Relaxed structures: RbLaS2

In RbLaS2, one S atom in 14 was replaced by P, As or Se. All runs used one cell of 28 atoms, in which the atoms and the lattice relaxed.

P substituting for S in RbLaS2 (R-3m), 1 in 14, spin-polarized, relaxed in r2SCAN:
{"group": "R3", "cell": {"a": 11.476, "c": 22.91}, "sites": [["La", "3a", 0, 0, 0.2137], ["La", "9b", 0.0489, 0.2437, 0.8809], ["La", "9b", 0.1417, 0.7123, 0.2143], ["P", "3a", 0, 0, 0.9484], ["Rb", "3a", 0, 0, 0.7148], ["Rb", "9b", 0.0466, 0.2375, 0.3808], ["Rb", "9b", 0.1384, 0.7167, 0.7144], ["S", "3a", 0, 0, 0.4811], ["S", "9b", 0.0447, 0.2352, 0.6139], ["S", "9b", 0.0507, 0.2385, 0.1472], ["S", "9b", 0.1434, 0.7124, 0.9471], ["S", "9b", 0.1456, 0.7146, 0.4822]]}

P substituting for S in RbLaS2 (R-3m), 1 in 14, spin-polarized, relaxed in PBEsol:
{"group": "R3", "cell": {"a": 11.34, "c": 22.568}, "sites": [["La", "3a", 0, 0, 0.2138], ["La", "9b", 0.0488, 0.2433, 0.8808], ["La", "9b", 0.1417, 0.7124, 0.2144], ["P", "3a", 0, 0, 0.9477], ["Rb", "3a", 0, 0, 0.7148], ["Rb", "9b", 0.0466, 0.2375, 0.3808], ["Rb", "9b", 0.1392, 0.7165, 0.7143], ["S", "3a", 0, 0, 0.4813], ["S", "9b", 0.0449, 0.2354, 0.6139], ["S", "9b", 0.0508, 0.2385, 0.1473], ["S", "9b", 0.1432, 0.7124, 0.9472], ["S", "9b", 0.1454, 0.7143, 0.4822]]}

As substituting for S in RbLaS2 (R-3m), 1 in 14, spin-polarized, relaxed in r2SCAN:
{"group": "R3", "cell": {"a": 11.496, "c": 22.939}, "sites": [["As", "3a", 0, 0, 0.9512], ["La", "3a", 0, 0, 0.2133], ["La", "9b", 0.0495, 0.246, 0.8805], ["La", "9b", 0.1413, 0.7116, 0.2142], ["Rb", "3a", 0, 0, 0.7148], ["Rb", "9b", 0.0458, 0.2371, 0.3805], ["Rb", "9b", 0.1354, 0.7176, 0.715], ["S", "3a", 0, 0, 0.4809], ["S", "9b", 0.0437, 0.2343, 0.6136], ["S", "9b", 0.0516, 0.2389, 0.147], ["S", "9b", 0.1435, 0.7117, 0.9466], ["S", "9b", 0.1466, 0.715, 0.4826]]}

As substituting for S in RbLaS2 (R-3m), 1 in 14, spin-polarized, relaxed in PBEsol:
{"group": "R3", "cell": {"a": 11.34, "c": 22.668}, "sites": [["As", "3a", 0, 0, 0.9518], ["La", "3a", 0, 0, 0.2134], ["La", "9b", 0.049, 0.244, 0.8801], ["La", "9b", 0.1418, 0.7121, 0.2143], ["Rb", "3a", 0, 0, 0.7146], ["Rb", "9b", 0.0455, 0.2371, 0.3804], ["Rb", "9b", 0.1357, 0.7166, 0.7155], ["S", "3a", 0, 0, 0.4811], ["S", "9b", 0.045, 0.2356, 0.6135], ["S", "9b", 0.0502, 0.2389, 0.1473], ["S", "9b", 0.1433, 0.7124, 0.9465], ["S", "9b", 0.145, 0.7148, 0.4822]]}

Se substituting for S in RbLaS2 (R-3m), 1 in 14, relaxed in r2SCAN:
{"group": "R3", "cell": {"a": 11.451, "c": 23.038}, "sites": [["La", "3a", 0, 0, 0.7864], ["La", "9b", 0.0465, 0.8091, 0.4525], ["La", "9b", 0.1403, 0.4251, 0.7864], ["Rb", "3a", 0, 0, 0.2857], ["Rb", "9b", 0.0491, 0.8049, 0.9513], ["Rb", "9b", 0.1422, 0.4292, 0.2862], ["S", "3a", 0, 0, 0.519], ["S", "9b", 0.0467, 0.8098, 0.72], ["S", "9b", 0.0484, 0.8111, 0.185], ["S", "9b", 0.1427, 0.4298, 0.0531], ["S", "9b", 0.1438, 0.428, 0.5191], ["Se", "3a", 0, 0, 0.0477]]}

Se substituting for S in RbLaS2 (R-3m), 1 in 14, relaxed in PBEsol:
{"group": "R3", "cell": {"a": 11.318, "c": 22.694}, "sites": [["La", "3a", 0, 0, 0.072], ["La", "9b", 0.0464, 0.809, 0.7382], ["La", "9b", 0.1402, 0.425, 0.0722], ["Rb", "3a", 0, 0, 0.5715], ["Rb", "9b", 0.0491, 0.8051, 0.237], ["Rb", "9b", 0.1422, 0.4292, 0.5719], ["S", "3a", 0, 0, 0.8046], ["S", "9b", 0.0468, 0.8098, 0.0058], ["S", "9b", 0.0484, 0.8111, 0.4707], ["S", "9b", 0.1426, 0.4296, 0.3389], ["S", "9b", 0.144, 0.428, 0.8047], ["Se", "3a", 0, 0, 0.3335]]}
